Relaxed structures: TiVO4

Hydrostatic pressure was applied to TiVO4. The atoms and the lattice relaxed at each pressure.

TiVO4 (I-4m2), at 4 GPa, spin-polarized, relaxed in PBEsol (Quantum ESPRESSO):
{"group": "I-4m2", "cell": {"a": 3.737, "c": 9.162}, "sites": [["O", "4e", 0, 0, 0.2088], ["O", "4f", 0, 0.5, 0.5324], ["Ti", "2d", 0, 0.5, 0.75], ["V", "2a", 0, 0, 0]]}

TiVO4 (I-4m2), at 8 GPa, spin-polarized, relaxed in PBEsol (Quantum ESPRESSO):
{"group": "I-4m2", "cell": {"a": 3.733, "c": 8.958}, "sites": [["O", "4e", 0, 0, 0.2123], ["O", "4f", 0, 0.5, 0.5286], ["Ti", "2d", 0, 0.5, 0.75], ["V", "2a", 0, 0, 0]]}

TiVO4 (I-4m2), at 12 GPa, spin-polarized, relaxed in PBEsol (Quantum ESPRESSO):
{"group": "I-4m2", "cell": {"a": 3.73, "c": 8.75}, "sites": [["O", "4e", 0, 0, 0.2165], ["O", "4f", 0, 0.5, 0.5244], ["Ti", "2d", 0, 0.5, 0.75], ["V", "2a", 0, 0, 0]]}

TiVO4 (I-4m2), at 16 GPa, spin-polarized, relaxed in PBEsol (Quantum ESPRESSO):
{"group": "I-4m2", "cell": {"a": 3.726, "c": 8.555}, "sites": [["O", "4e", 0, 0, 0.2208], ["O", "4f", 0, 0.5, 0.5202], ["Ti", "2d", 0, 0.5, 0.75], ["V", "2a", 0, 0, 0]]}
